Relaxed structures: In7As5Sb2

One point defect at a time was put into In7As5Sb2: In vacancy (site 3 of 4); In vacancy (site 4 of 4); As-on-Sb antisite. The perfect cell has 28 atoms. Its lattice was held, and the atoms relaxed.

A neutral In vacancy (site 3 of 4) in In7As5Sb2 (I-4m2), 28-atom cell, relaxed in r2SCAN:
27
Lattice="4.4176 4.4176 0 4.4176 -4.4176 0 2.2088 2.2088 -21.7719" pbc="T T T"
In 6.779 0 -20.388
In 6.721 4.413 -20.395
As 2.28 2.206 -18.868
As 6.69 2.207 -18.861
In 8.893 2.215 -17.358
In 4.466 2.2 -17.339
Sb 4.359 -0.011 -15.598
Sb 8.781 0.008 -15.611
In 6.554 0.017 -13.87
In 6.546 4.399 -13.866
As 6.523 -2.208 -12.37
As 6.459 2.207 -12.321
In 8.714 2.21 -10.899
In 4.233 2.207 -10.755
As 4.182 -0.079 -9.307
As 8.6 0.078 -9.309
In 1.947 -0.159 -7.763
In 6.366 0.16 -7.764
Sb 2.631 2.209 -6.241
Sb 5.512 2.209 -5.795
In 5.225 -2.211 -3.965
As 4.638 0.193 -3.217
As 4.64 4.219 -3.218
In 2.428 -0.063 -1.662
In 6.846 0.056 -1.663
As 2.347 2.207 -0.168
As 2.353 -2.213 -0.078

A neutral In vacancy (site 3 of 4) in In7As5Sb2 (I-4m2), 28-atom cell, relaxed in PBEsol:
27
Lattice="4.4016 4.4016 0 4.4016 -4.4016 0 2.2008 2.2008 -21.6503" pbc="T T T"
In 6.746 0.001 -20.293
In 6.688 4.396 -20.311
As 2.27 2.195 -18.779
As 6.661 2.202 -18.769
In 8.86 2.207 -17.27
In 4.447 2.191 -17.248
Sb 4.349 -0.013 -15.509
Sb 8.748 0.009 -15.523
In 6.535 0.022 -13.778
In 6.525 4.378 -13.781
As 6.511 -2.202 -12.291
As 6.444 2.201 -12.227
In 8.701 2.202 -10.813
In 4.22 2.199 -10.664
As 4.176 -0.077 -9.216
As 8.578 0.077 -9.219
In 1.95 -0.197 -7.676
In 6.354 0.198 -7.677
Sb 2.627 2.201 -6.205
Sb 5.47 2.201 -5.659
In 5.217 -2.203 -3.959
As 4.611 0.221 -3.257
As 4.612 4.176 -3.259
In 2.409 -0.059 -1.695
In 6.811 0.053 -1.697
As 2.323 2.199 -0.205
As 2.34 -2.205 -0.113

A neutral In vacancy (site 4 of 4) in In7As5Sb2 (I-4m2), 28-atom cell, relaxed in r2SCAN:
27
Lattice="4.4176 4.4176 0 4.4176 -4.4176 0 2.2088 2.2088 -21.7719" pbc="T T T"
In 6.626 0 -20.463
In 6.626 4.418 -20.464
As 6.611 -2.209 -18.898
As 6.642 2.209 -18.898
In 4.418 2.209 -17.419
In 8.835 2.209 -17.388
Sb 4.417 0.009 -15.644
Sb 4.418 4.408 -15.644
In 6.626 0 -13.905
In 6.626 4.418 -13.903
As 6.625 -2.208 -12.38
As 6.628 2.208 -12.38
In 4.418 -2.209 -10.858
In 4.418 2.209 -10.86
As 4.409 0 -9.342
As 4.426 4.417 -9.342
In 2.209 0 -7.795
In 6.626 0 -7.835
Sb 6.627 -2.188 -6.076
Sb 6.626 2.188 -6.076
In 4.418 -2.209 -4.275
In 4.418 2.209 -4.273
As 4.324 -0.001 -2.809
As 4.511 4.418 -2.809
In 6.626 0 -1.479
As 2.209 -2.118 -0.166
As 2.208 2.118 -0.166

A neutral In vacancy (site 4 of 4) in In7As5Sb2 (I-4m2), 28-atom cell, relaxed in PBEsol:
27
Lattice="4.4016 4.4016 0 4.4016 -4.4016 0 2.2008 2.2008 -21.6503" pbc="T T T"
In 6.602 0 -20.472
In 6.602 4.402 -20.471
As 6.566 -2.2 -18.89
As 6.639 2.2 -18.89
In 4.402 2.201 -17.426
In 8.803 2.201 -17.344
Sb 4.399 0.024 -15.604
Sb 4.404 4.377 -15.604
In 6.602 0 -13.854
In 6.602 4.402 -13.846
As 6.599 -2.197 -12.312
As 6.606 2.197 -12.312
In 4.402 -2.201 -10.773
In 4.402 2.201 -10.78
As 4.379 0.002 -9.239
As 4.424 4.4 -9.239
In 6.602 0 -7.751
In 2.201 0 -7.652
Sb 6.602 -2.153 -5.938
Sb 6.603 2.153 -5.938
In 4.402 -2.201 -4.126
In 4.402 2.201 -4.126
As 4.192 0 -2.633
As 4.611 4.401 -2.633
In 6.602 0 -1.469
As 2.201 -1.993 -0.326
As 2.201 1.993 -0.326

A neutral As-on-Sb antisite in In7As5Sb2 (I-4m2), 28-atom cell, relaxed in r2SCAN:
28
Lattice="4.4176 4.4176 0 4.4176 -4.4176 0 2.2088 2.2088 -21.7719" pbc="T T T"
As 4.418 0 -21.699
As 4.418 4.418 -21.744
In 6.652 -0.001 -20.216
In 6.601 4.418 -20.216
As 2.209 2.209 -18.708
As 6.626 2.209 -18.709
In 4.418 2.123 -17.199
In 8.835 2.295 -17.199
As 4.418 0 -15.585
Sb 4.418 4.418 -15.585
In 6.54 0 -13.971
In 6.713 4.417 -13.971
As 2.209 2.209 -12.461
As 6.626 2.209 -12.46
In 4.417 2.236 -10.954
In 8.836 2.182 -10.954
As 4.418 0 -9.469
As 4.418 4.418 -9.421
In 2.224 -0.002 -7.934
In 6.611 0.002 -7.934
Sb 2.209 2.209 -6.208
Sb 6.626 2.209 -6.2
In 4.422 -2.213 -4.474
In 4.413 2.213 -4.474
As 4.418 0 -2.967
As 4.418 4.418 -2.959
In 2.211 -0.013 -1.454
In 6.624 0.013 -1.454

A neutral As-on-Sb antisite in In7As5Sb2 (I-4m2), 28-atom cell, relaxed in PBEsol:
28
Lattice="4.4016 4.4016 0 4.4016 -4.4016 0 2.2008 2.2008 -21.6503" pbc="T T T"
As 4.402 0 -21.576
As 4.402 4.402 -21.626
In 6.63 -0.001 -20.103
In 6.575 4.402 -20.103
As 2.201 2.201 -18.602
As 6.602 2.201 -18.604
In 4.402 2.115 -17.102
In 8.803 2.287 -17.102
As 4.402 0 -15.498
Sb 4.402 4.402 -15.497
In 6.516 0 -13.893
In 6.689 4.401 -13.893
As 2.201 2.201 -12.392
As 6.602 2.201 -12.39
In 4.401 2.23 -10.892
In 8.804 2.172 -10.892
As 4.402 0 -9.418
As 4.402 4.402 -9.363
In 2.218 -0.003 -7.889
In 6.585 0.003 -7.889
Sb 2.201 2.201 -6.174
Sb 6.602 2.201 -6.165
In 4.407 -2.206 -4.451
In 4.397 2.206 -4.451
As 4.402 0 -2.953
As 4.402 4.402 -2.944
In 2.204 -0.015 -1.447
In 6.6 0.015 -1.447
